Relaxed structures: InGa3N2As2

Hydrostatic pressure was applied to InGa3N2As2. The atoms and the lattice relaxed at each pressure.

InGa3N2As2 (R3m), relaxed in r2SCAN (VASP):
{"group": "R3m", "cell": {"a": 3.653, "c": 37.157}, "sites": [["As", "3a", 0, 0, 0.1882], ["As", "3a", 0, 0, 0.9466], ["Ga", "3a", 0, 0, 0.0129], ["Ga", "3a", 0, 0, 0.2532], ["Ga", "3a", 0, 0, 0.7455], ["In", "3a", 0, 0, 0.484], ["N", "3a", 0, 0, 0.4264], ["N", "3a", 0, 0, 0.6932]]}

InGa3N2As2 (R3m), relaxed in BEEF-vdW (VASP):
{"group": "R3m", "cell": {"a": 3.723, "c": 37.829}, "sites": [["As", "3a", 0, 0, 0.188], ["As", "3a", 0, 0, 0.9465], ["Ga", "3a", 0, 0, 0.0129], ["Ga", "3a", 0, 0, 0.2532], ["Ga", "3a", 0, 0, 0.7454], ["In", "3a", 0, 0, 0.484], ["N", "3a", 0, 0, 0.4266], ["N", "3a", 0, 0, 0.6935]]}

InGa3N2As2 (R3m), at 4 GPa, relaxed in r2SCAN (VASP) (doubtful: the cell's symmetry or starting geometry may have kept it from a lower structure):
{"group": "R3m", "cell": {"a": 3.596, "c": 36.822}, "sites": [["As", "3a", 0, 0, 0.1885], ["As", "3a", 0, 0, 0.947], ["Ga", "3a", 0, 0, 0.0129], ["Ga", "3a", 0, 0, 0.253], ["Ga", "3a", 0, 0, 0.7456], ["In", "3a", 0, 0, 0.4838], ["N", "3a", 0, 0, 0.426], ["N", "3a", 0, 0, 0.6931]]}

InGa3N2As2 (R3m), at 4 GPa, relaxed in PBEsol (VASP) (doubtful: the cell's symmetry or starting geometry may have kept it from a lower structure):
{"group": "R3m", "cell": {"a": 3.576, "c": 36.85}, "sites": [["As", "3a", 0, 0, 0.0526], ["As", "3a", 0, 0, 0.8115], ["Ga", "3a", 0, 0, 0.2544], ["Ga", "3a", 0, 0, 0.7471], ["Ga", "3a", 0, 0, 0.9868], ["In", "3a", 0, 0, 0.5166], ["N", "3a", 0, 0, 0.3068], ["N", "3a", 0, 0, 0.5742]]}

InGa3N2As2 (R3m), at 4 GPa, relaxed in BEEF-vdW (VASP) (doubtful: the cell's symmetry or starting geometry may have kept it from a lower structure):
{"group": "R3m", "cell": {"a": 3.651, "c": 37.415}, "sites": [["As", "3a", 0, 0, 0.1884], ["As", "3a", 0, 0, 0.947], ["Ga", "3a", 0, 0, 0.0129], ["Ga", "3a", 0, 0, 0.2531], ["Ga", "3a", 0, 0, 0.7455], ["In", "3a", 0, 0, 0.4837], ["N", "3a", 0, 0, 0.4262], ["N", "3a", 0, 0, 0.6932]]}

InGa3N2As2 (R3m), at 8 GPa, relaxed in BEEF-vdW (VASP) (doubtful: the cell's symmetry or starting geometry may have kept it from a lower structure):
{"group": "R3m", "cell": {"a": 3.592, "c": 37.086}, "sites": [["As", "3a", 0, 0, 0.1887], ["As", "3a", 0, 0, 0.9475], ["Ga", "3a", 0, 0, 0.0131], ["Ga", "3a", 0, 0, 0.2529], ["Ga", "3a", 0, 0, 0.7456], ["In", "3a", 0, 0, 0.4834], ["N", "3a", 0, 0, 0.4258], ["N", "3a", 0, 0, 0.6931]]}

InGa3N2As2 (R3m), at 12 GPa, relaxed in r2SCAN (VASP):
{"group": "R3m", "cell": {"a": 3.15, "c": 42.876}, "sites": [["As", "3a", 0, 0, 0.0429], ["As", "3a", 0, 0, 0.8], ["Ga", "3a", 0, 0, 0.2599], ["Ga", "3a", 0, 0, 0.7457], ["Ga", "3a", 0, 0, 0.986], ["In", "3a", 0, 0, 0.5283], ["N", "3a", 0, 0, 0.3064], ["N", "3a", 0, 0, 0.5809]]}

InGa3N2As2 (R3m), at 12 GPa, relaxed in PBEsol (VASP):
{"group": "R3m", "cell": {"a": 3.088, "c": 43.422}, "sites": [["As", "3a", 0, 0, 0.1961], ["As", "3a", 0, 0, 0.9585], ["Ga", "3a", 0, 0, 0.015], ["Ga", "3a", 0, 0, 0.251], ["Ga", "3a", 0, 0, 0.7409], ["In", "3a", 0, 0, 0.472], ["N", "3a", 0, 0, 0.4209], ["N", "3a", 0, 0, 0.6956]]}

InGa3N2As2 (R3m), at 12 GPa, relaxed in BEEF-vdW (VASP):
{"group": "R3m", "cell": {"a": 3.175, "c": 43.478}, "sites": [["As", "3a", 0, 0, 0.1991], ["As", "3a", 0, 0, 0.9573], ["Ga", "3a", 0, 0, 0.0143], ["Ga", "3a", 0, 0, 0.2537], ["Ga", "3a", 0, 0, 0.7404], ["In", "3a", 0, 0, 0.472], ["N", "3a", 0, 0, 0.4193], ["N", "3a", 0, 0, 0.694]]}
